Relaxed structures: Cd3S2Se

The amount of Bi in Cd3S2Se was varied, by putting it in place of one S atom in cells of 54, 24 and 12 atoms. In each cell the atoms and the lattice relaxed.

Cd3S2Se (P-3m1), relaxed in rev-vdW-DF2 (VASP):
{"group": "P-3m1", "cell": {"a": 3.916, "c": 9.622}, "sites": [["Cd", "1b", 0, 0, 0.5], ["Cd", "2d", "1/3", "2/3", 0.8241], ["S", "2d", "1/3", "2/3", 0.338], ["Se", "1a", 0, 0, 0]]}

Cd3S2Se (P-3m1), relaxed in LAK (VASP):
{"group": "P-3m1", "cell": {"a": 3.986, "c": 9.746}, "sites": [["Cd", "1b", 0, 0, 0.5], ["Cd", "2d", "1/3", "2/3", 0.8247], ["S", "2d", "1/3", "2/3", 0.3378], ["Se", "1a", 0, 0, 0]]}

Bi substituting for S in Cd3S2Se (P-3m1), 5.56% Bi, relaxed in r2SCAN (our DFT code):
{"group": "R3m", "cell": {"a": 11.828, "c": 28.78}, "sites": [["Bi", "3a", 0, 0, 0.0024], ["Cd", "3a", 0, 0, 0.1632], ["Cd", "3a", 0, 0, 0.4964], ["Cd", "3a", 0, 0, 0.831], ["Cd", "9b", 0.0951, 0.5475, 0.7243], ["Cd", "9b", 0.1095, 0.5547, 0.0551], ["Cd", "9b", 0.1108, 0.2215, 0.7222], ["Cd", "9b", 0.2146, 0.4293, 0.6117], ["Cd", "9b", 0.2213, 0.1107, 0.2806], ["Cd", "9b", 0.2217, 0.4433, 0.2807], ["Cd", "18c", 0.0005, 0.3361, 0.4974], ["S", "3a", 0, 0, 0.3341], ["S", "3a", 0, 0, 0.6683], ["S", "9b", 0.2193, 0.1097, 0.4432], ["S", "9b", 0.2205, 0.441, 0.7774], ["S", "9b", 0.2214, 0.1107, 0.777], ["S", "18c", 0.0059, 0.334, 0.3346], ["Se", "9b", 0.1095, 0.2191, 0.5544], ["Se", "9b", 0.1103, 0.5551, 0.5559], ["Se", "9b", 0.111, 0.2221, 0.2216]]}

Bi substituting for S in Cd3S2Se (P-3m1), 5.56% Bi, relaxed in PBEsol (our DFT code):
{"group": "R3m", "cell": {"a": 11.702, "c": 28.487}, "sites": [["Bi", "3a", 0, 0, 0.0008], ["Cd", "3a", 0, 0, 0.1634], ["Cd", "3a", 0, 0, 0.4958], ["Cd", "3a", 0, 0, 0.8308], ["Cd", "9b", 0.0945, 0.5472, 0.725], ["Cd", "9b", 0.1096, 0.5548, 0.0553], ["Cd", "9b", 0.1106, 0.2212, 0.7223], ["Cd", "9b", 0.2131, 0.4261, 0.6111], ["Cd", "9b", 0.2211, 0.1105, 0.2808], ["Cd", "9b", 0.2217, 0.4434, 0.2809], ["Cd", "18c", 0.0004, 0.3358, 0.4972], ["S", "3a", 0, 0, 0.3345], ["S", "3a", 0, 0, 0.6682], ["S", "9b", 0.2188, 0.1094, 0.4436], ["S", "9b", 0.2215, 0.4431, 0.7765], ["S", "9b", 0.2216, 0.1108, 0.777], ["S", "18c", 0.0042, 0.3337, 0.3349], ["Se", "9b", 0.1088, 0.2176, 0.5542], ["Se", "9b", 0.1104, 0.5552, 0.5561], ["Se", "9b", 0.1111, 0.2222, 0.2217]]}

Bi substituting for S in Cd3S2Se (P-3m1), 12.5% Bi, relaxed in r2SCAN (our DFT code):
{"group": "P3m1", "cell": {"a": 7.895, "c": 9.783}, "sites": [["Bi", "1a", 0, 0, 0.3377], ["Cd", "1a", 0, 0, 0.8247], ["Cd", "1b", "1/3", "2/3", 0.4989], ["Cd", "1c", "2/3", "1/3", 0.1759], ["Cd", "3d", 0.0016, 0.5008, 0.8248], ["Cd", "3d", 0.1737, 0.3474, 0.1652], ["Cd", "3d", 0.35, 0.175, 0.5093], ["S", "1c", "2/3", "1/3", 0.659], ["S", "3d", 0.1706, 0.3411, 0.6701], ["S", "3d", 0.5001, 0.0002, 0.3377], ["Se", "1b", "1/3", "2/3", 0.005], ["Se", "3d", 0.34, 0.17, 0.9925]]}

Bi substituting for S in Cd3S2Se (P-3m1), 12.5% Bi, relaxed in PBEsol (our DFT code):
{"group": "P3m1", "cell": {"a": 7.815, "c": 9.668}, "sites": [["Bi", "1a", 0, 0, 0.3373], ["Cd", "1a", 0, 0, 0.8245], ["Cd", "1b", "1/3", "2/3", 0.4985], ["Cd", "1c", "2/3", "1/3", 0.1773], ["Cd", "3d", 0.0011, 0.5006, 0.8243], ["Cd", "3d", 0.175, 0.35, 0.1646], ["Cd", "3d", 0.3513, 0.1757, 0.5104], ["S", "1c", "2/3", "1/3", 0.6618], ["S", "3d", 0.0002, 0.5001, 0.3378], ["S", "3d", 0.1699, 0.3397, 0.6687], ["Se", "1b", "1/3", "2/3", 0.0009], ["Se", "3d", 0.3395, 0.1697, 0.9942]]}

Bi substituting for S in Cd3S2Se (P-3m1), 25% Bi, relaxed in r2SCAN (our DFT code):
12
Lattice="1.9607 -3.3961 0 1.9607 3.3961 0 0 0 20.3582" pbc="T T T"
Cd 1.961 -1.132 1.242
Bi 1.961 1.132 3.429
Cd 0 0 5.625
S 1.961 -1.132 7.13
Cd 1.961 1.132 8.734
Se 0 0 10.376
Cd 1.961 -1.132 12.065
S 1.961 1.132 13.615
Cd 0 0 15.159
S 1.961 -1.132 16.729
Cd 1.961 1.132 18.252
Se 0 0 19.971

Bi substituting for S in Cd3S2Se (P-3m1), 25% Bi, relaxed in PBEsol (our DFT code):
12
Lattice="1.9381 -3.3568 0 1.9381 3.3568 0 0 0 20.1994" pbc="T T T"
Cd 1.938 -1.119 1.222
Bi 1.938 1.119 3.403
Cd 0 0 5.596
S 1.938 -1.119 7.076
Cd 1.938 1.119 8.672
Se 0 0 10.298
Cd 1.938 -1.119 11.978
S 1.938 1.119 13.511
Cd 0 0 15.037
S 1.938 -1.119 16.597
Cd 1.938 1.119 18.096
Se 0 0 19.811

Bi substituting for S in Cd3S2Se (P-3m1), 25% Bi, relaxed in rev-vdW-DF2 (VASP):
12
Lattice="1.9631 -3.4002 0 1.9631 3.4002 0 0 0 20.4489" pbc="T T T"
Cd 1.963 -1.133 1.242
Bi 1.963 1.133 3.446
Cd 0 0 5.66
S 1.963 -1.133 7.164
Cd 1.963 1.133 8.778
Se 0 0 10.425
Cd 1.963 -1.133 12.125
S 1.963 1.133 13.678
Cd 0 0 15.223
S 1.963 -1.133 16.801
Cd 1.963 1.133 18.322
Se 0 0 20.055

Bi substituting for S in Cd3S2Se (P-3m1), 25% Bi, relaxed in LAK (VASP):
12
Lattice="2.0034 -3.47 0 2.0034 3.47 0 0 0 20.8287" pbc="T T T"
Cd 2.003 -1.157 1.211
Bi 2.003 1.157 3.51
Cd 0 0 5.807
S 2.003 -1.157 7.334
Cd 2.003 1.157 8.969
Se 0 0 10.637
Cd 2.003 -1.157 12.353
S 2.003 1.157 13.933
Cd 0 0 15.502
S 2.003 -1.157 17.099
Cd 2.003 1.157 18.641
Se 0 0 20.392
